Relaxed structures: KCrO2

One point defect at a time was put into KCrO2: O vacancy; Cr vacancy. The perfect cell has 32 atoms. Its lattice was held, and the atoms relaxed.

KCrO2 (P63/mmc), spin-polarized, not the ground state, relaxed in PBEsol:
{"group": "P6_3/mmc", "cell": {"a": 3.05, "c": 11.699}, "sites": [["Cr", "2a", 0, 0, 0], ["K", "2d", "1/3", "2/3", 0.75], ["O", "4f", "1/3", "2/3", 0.0848]]}

KCrO2 (P63/mmc), spin-polarized, not the ground state, relaxed in r2SCAN:
{"group": "P6_3/mmc", "cell": {"a": 3.055, "c": 11.866}, "sites": [["Cr", "2a", 0, 0, 0], ["K", "2c", "1/3", "2/3", 0.25], ["O", "4f", "1/3", "2/3", 0.5851]]}

A neutral O vacancy in KCrO2 (P63/mmc), 32-atom cell, spin-polarized, not the ground state, relaxed in PBEsol:
{"group": "P3m1", "cell": {"a": 6.099, "c": 11.699}, "sites": [["Cr", "1b", "1/3", "2/3", 0], ["Cr", "1b", "1/3", "2/3", 0.5018], ["Cr", "3d", 0.3309, 0.1654, 0.4982], ["Cr", "3d", 0.3335, 0.1668, 0.9999], ["K", "1a", 0, 0, 0.2495], ["K", "1c", "2/3", "1/3", 0.7471], ["K", "3d", 0.0007, 0.5003, 0.2506], ["K", "3d", 0.1676, 0.3351, 0.7507], ["O", "1a", 0, 0, 0.9149], ["O", "1c", "2/3", "1/3", 0.085], ["O", "1c", "2/3", "1/3", 0.4137], ["O", "3d", 0.0016, 0.5008, 0.585], ["O", "3d", 0.1645, 0.3291, 0.4168], ["O", "3d", 0.1667, 0.3334, 0.0847], ["O", "3d", 0.5001, 0.0003, 0.9152]]}

A neutral O vacancy in KCrO2 (P63/mmc), 32-atom cell, spin-polarized, not the ground state, relaxed in r2SCAN:
{"group": "P3m1", "cell": {"a": 6.11, "c": 11.866}, "sites": [["Cr", "1b", "1/3", "2/3", 0.0001], ["Cr", "1b", "1/3", "2/3", 0.5016], ["Cr", "3d", 0.3316, 0.1658, 0.4984], ["Cr", "3d", 0.3335, 0.1668, 0.9999], ["K", "1a", 0, 0, 0.25], ["K", "1c", "2/3", "1/3", 0.7476], ["K", "3d", 0.0007, 0.5003, 0.2505], ["K", "3d", 0.1675, 0.3351, 0.7509], ["O", "1a", 0, 0, 0.9144], ["O", "1c", "2/3", "1/3", 0.0851], ["O", "1c", "2/3", "1/3", 0.4129], ["O", "3d", 0.0015, 0.5008, 0.5856], ["O", "3d", 0.1652, 0.3303, 0.416], ["O", "3d", 0.1666, 0.3333, 0.085], ["O", "3d", 0.5001, 0.0001, 0.9148]]}

A neutral Cr vacancy in KCrO2 (P63/mmc), 32-atom cell, spin-polarized, not the ground state, relaxed in PBEsol:
{"group": "P-3m1", "cell": {"a": 6.099, "c": 11.699}, "sites": [["Cr", "1b", 0, 0, 0.5], ["Cr", "3e", 0, 0.5, 0], ["Cr", "3f", 0, 0.5, 0.5], ["K", "2d", "1/3", "2/3", 0.7458], ["K", "6i", 0.1625, 0.325, 0.2398], ["O", "2d", "1/3", "2/3", 0.0905], ["O", "2d", "1/3", "2/3", 0.4152], ["O", "6i", 0.1661, 0.3322, 0.5835], ["O", "6i", 0.1874, 0.3747, 0.9175]]}

A neutral Cr vacancy in KCrO2 (P63/mmc), 32-atom cell, spin-polarized, not the ground state, relaxed in r2SCAN:
{"group": "P-3m1", "cell": {"a": 6.11, "c": 11.866}, "sites": [["Cr", "1b", 0, 0, 0.5], ["Cr", "3e", 0, 0.5, 0], ["Cr", "3f", 0, 0.5, 0.5], ["K", "2d", "1/3", "2/3", 0.7443], ["K", "6i", 0.1628, 0.3255, 0.2426], ["O", "2d", "1/3", "2/3", 0.0907], ["O", "2d", "1/3", "2/3", 0.4139], ["O", "6i", 0.1662, 0.3324, 0.5847], ["O", "6i", 0.1876, 0.3753, 0.9182]]}
